Crystal record: Nb2MoO8 (Cmm2)

Nb2MoO8 was built from V2MoO8 (Cmm2) by replacing V by Nb.

Method
The geometry is from r2SCAN (VASP, 520 eV cutoff) under symmetry constraints. Single-point runs followed with the hybrid B3LYP (VASP). Values from PBEsol (VASP) follow a separate relaxation.

Computing times, on virtual CPUs of a shared AMD EPYC server
Method | k-points | One run
r2SCAN (VASP) | 7×7×7 | not given
r2SCAN (GPAW) | 7×7×7 | 25 min on 8 CPUs
PBEsol (VASP) | 7×7×7 | not given
SCAN (VASP) | 7×7×7 | not given
B3LYP (VASP) | 4×4×4 | not given
One run is the wall time to compute the 11-atom cell from scratch, at fixed geometry with those k-points, plus any analysis of its bands, orbitals and charges, which differs between methods.

A machine-learned potential finds that this structure, once disturbed, distorts and gains at least 9 meV per atom.

Structure
The crystal is orthorhombic (Cmm2). Its primitive cell in extended XYZ format, in Å:
11
Lattice="3.7779 0 0 0 0 3.9569 1.8889 -10.3031 0" pbc="T T T"
O 1.889 0 2.143
O 3.778 -4.324 0.193
O 3.778 -8.427 0.196
O 1.889 -3.785 2.173
O 1.889 -5.979 0.193
O 3.778 -6.518 2.173
O 1.889 -1.876 0.196
O 0 0 0.141
Nb 3.778 -6.536 0.013
Nb 1.889 -3.767 0.013
Mo 1.889 0 3.855

Nb has 6 O at 1.80 to 2.22 Å; Mo has 6 O at 1.71 to 2.25 Å.

Properties
Property | r2SCAN | B3LYP | PBEsol
Band gap (eV) | 1.62 | 2.80 | 1.29
Formation energy (eV/atom) | −2.623 | n/a | −2.480
Volume per atom (Å³) | 14.00 | n/a | 13.86
Harmonic-mean electron mass (m_e) | 1.531 | n/a | 1.236
Harmonic-mean hole mass (m_e) | 2.25 | n/a | 2.28

In r2SCAN the gap is indirect; the valence edge is mainly O p; the conduction edge is mainly Mo d.

Stability
At 0 K, the machine-learned potential CHGNet 0.3.0 finds it unstable, with imaginary vibration at the zone centre (down to 116i cm⁻¹).